Relaxed structures: Ga3AlN4

In Ga3AlN4, every N atom was replaced by P, As or Sb. Each began in the structure of Ga3AlN4, and the atoms and the lattice relaxed within its symmetry.

Ga3AlN4 (Cm), relaxed in LAK (VASP):
{"group": "Cm", "cell": {"a": 11.748, "b": 3.194, "c": 5.531, "beta": 118.03}, "sites": [["Al", "2a", 0.4989, 0, 0.8327], ["Ga", "2a", 0.2475, 0, 0.915], ["Ga", "2a", 0.2512, 0.5, 0.4179], ["Ga", "2a", 0.4998, 0.5, 0.3314], ["N", "2a", 0.183, 0.5, 0.018], ["N", "2a", 0.1888, 0, 0.5215], ["N", "2a", 0.4383, 0, 0.097], ["N", "2a", 0.4424, 0.5, 0.6165]]}

Ga3AlP4 (Cm), relaxed in r2SCAN (VASP):
{"group": "Cm", "cell": {"a": 14.324, "b": 3.848, "c": 6.662, "beta": 117.71}, "sites": [["Al", "2a", 0.4999, 0, 0.1671], ["Ga", "2a", 0.0003, 0, 0.6667], ["Ga", "2a", 0.2501, 0.5, 0.0837], ["Ga", "2a", 0.2508, 0, 0.5837], ["P", "2a", 0.1871, 0.5, 0.3541], ["P", "2a", 0.1873, 0, 0.8536], ["P", "2a", 0.4371, 0.5, 0.2703], ["P", "2a", 0.4375, 0, 0.7709]]}

Ga3AlAs4 (Cm), relaxed in r2SCAN (VASP):
{"group": "Cm", "cell": {"a": 14.886, "b": 4.0, "c": 6.923, "beta": 117.69}, "sites": [["Al", "2a", 0.5, 0, 0.1673], ["As", "2a", 0.187, 0.5, 0.3542], ["As", "2a", 0.1872, 0, 0.8537], ["As", "2a", 0.4372, 0.5, 0.2699], ["As", "2a", 0.4376, 0, 0.7712], ["Ga", "2a", 0.0001, 0, 0.6661], ["Ga", "2a", 0.2501, 0.5, 0.0839], ["Ga", "2a", 0.2508, 0, 0.5838]]}

Ga3AlSb4 (Cm), relaxed in r2SCAN (VASP):
{"group": "Cm", "cell": {"a": 16.141, "b": 4.334, "c": 7.502, "beta": 117.67}, "sites": [["Al", "2a", 0.0001, 0.5, 0.1674], ["Ga", "2a", 0.0002, 0, 0.6663], ["Ga", "2a", 0.2498, 0.5, 0.0833], ["Ga", "2a", 0.251, 0, 0.5841], ["Sb", "2a", 0.1871, 0, 0.8534], ["Sb", "2a", 0.1878, 0.5, 0.355], ["Sb", "2a", 0.4364, 0.5, 0.2705], ["Sb", "2a", 0.4375, 0, 0.7699]]}

Ga3AlSb4 (Cm), relaxed in LAK (VASP):
{"group": "Cm", "cell": {"a": 16.452, "b": 4.417, "c": 7.643, "beta": 117.67}, "sites": [["Al", "2a", 0.5, 0, 0.1654], ["Ga", "2a", 0.0003, 0, 0.6647], ["Ga", "2a", 0.2503, 0.5, 0.0856], ["Ga", "2a", 0.2507, 0, 0.5857], ["Sb", "2a", 0.187, 0.5, 0.3555], ["Sb", "2a", 0.1873, 0, 0.8553], ["Sb", "2a", 0.4371, 0.5, 0.2685], ["Sb", "2a", 0.4374, 0, 0.7692]]}
